Relaxed structures: Zr2S3Se

In a sheet of Zr2S3Se, a fraction x of the Se atoms was replaced by Te. Every composition used one cell of 24 atoms with 4 of these sites, and the atoms and the in-plane lattice relaxed.

A sheet of Zr8S12TeSe3, relaxed in PBEsol (GPAW):
24
Lattice="-6.3426 7.3242 0 -6.3426 -7.3242 0 0 0 16.0818" pbc="T T F"
S -7.374 -5.493 6.512
S -4.246 -3.678 6.528
S -7.399 -1.823 6.495
S -10.589 0.015 6.528
S -4.233 -0.005 6.5
S -7.379 1.831 6.495
S -4.233 3.667 6.5
S -7.399 5.485 6.495
Zr -6.369 -3.639 7.902
Zr -9.502 -1.836 7.937
Zr -3.159 -1.826 7.937
Zr -6.353 0 7.912
Zr -0.027 -0.023 7.902
Zr -9.473 1.831 7.919
Zr -3.165 1.831 7.919
Zr -6.353 3.662 7.912
S -8.474 -3.666 9.36
S -8.449 -0.009 9.361
S -2.132 0.004 9.36
S -8.449 3.671 9.361
Se -5.279 -1.818 9.561
Se -5.276 1.831 9.555
Se -5.279 5.48 9.561
Te -5.285 -5.493 9.852

A sheet of Zr4S6TeSe, relaxed in PBEsol (GPAW):
24
Lattice="-6.3596 7.3413 0 -6.3596 -7.3413 0 0 0 16.0989" pbc="T T F"
S -7.382 -5.506 6.509
S -4.256 -3.682 6.52
S -7.426 -1.835 6.491
S -10.615 0.011 6.52
S -4.256 0.011 6.52
S -7.382 1.835 6.509
S -4.256 3.659 6.52
S -7.426 5.506 6.491
Zr -6.384 -3.648 7.899
Zr -9.527 -1.835 7.937
Zr -3.167 -1.835 7.937
Zr -6.384 -0.023 7.899
Zr -0.024 -0.023 7.899
Zr -9.503 1.835 7.904
Zr -3.144 1.835 7.904
Zr -6.384 3.694 7.899
S -8.488 -3.664 9.352
S -8.488 -0.006 9.352
S -2.128 -0.006 9.352
S -8.488 3.677 9.352
Se -5.291 -1.835 9.557
Se -5.291 5.506 9.557
Te -5.292 -5.506 9.841
Te -5.292 1.835 9.841

A sheet of Zr8S12Te3Se, relaxed in PBEsol (GPAW):
24
Lattice="-6.3755 7.3403 0 -6.3755 -7.3403 0 0 0 16.116" pbc="T T F"
S -7.432 -5.505 6.483
S -4.266 -3.653 6.511
S -7.41 -1.842 6.499
S -10.642 -0.018 6.511
S -4.276 0.005 6.54
S -7.43 1.835 6.496
S -4.276 3.665 6.54
S -7.41 5.513 6.499
Zr -6.397 -3.693 7.896
Zr -9.524 -1.833 7.905
Zr -3.149 -1.837 7.905
Zr -6.419 0 7.884
Zr -0.022 0.023 7.896
Zr -9.557 1.835 7.919
Zr -3.142 1.835 7.92
Zr -6.419 3.67 7.884
S -8.497 -3.668 9.347
S -8.522 0.009 9.344
S -2.121 -0.002 9.347
S -8.522 3.661 9.344
Se -5.295 -5.505 9.553
Te -5.301 -1.846 9.842
Te -5.307 1.835 9.848
Te -5.301 5.516 9.842

A sheet of Zr2S3Te, relaxed in PBEsol (GPAW):
24
Lattice="-6.3946 7.34 0 -6.3946 -7.34 0 0 0 16.1331" pbc="T T F"
S -7.442 -5.505 6.49
S -4.291 -3.67 6.532
S -7.442 -1.835 6.49
S -10.685 0 6.532
S -4.291 0 6.532
S -7.442 1.835 6.49
S -4.291 3.67 6.532
S -7.442 5.505 6.49
Zr -6.434 -3.67 7.885
Zr -9.548 -1.835 7.901
Zr -3.153 -1.835 7.901
Zr -6.434 0 7.885
Zr -0.039 0 7.885
Zr -9.548 1.835 7.901
Zr -3.153 1.835 7.901
Zr -6.434 3.67 7.885
S -8.537 -3.67 9.339
S -8.537 0 9.339
S -2.142 0 9.339
S -8.537 3.67 9.339
Te -5.314 -5.505 9.841
Te -5.314 -1.835 9.841
Te -5.314 1.835 9.841
Te -5.314 5.505 9.841
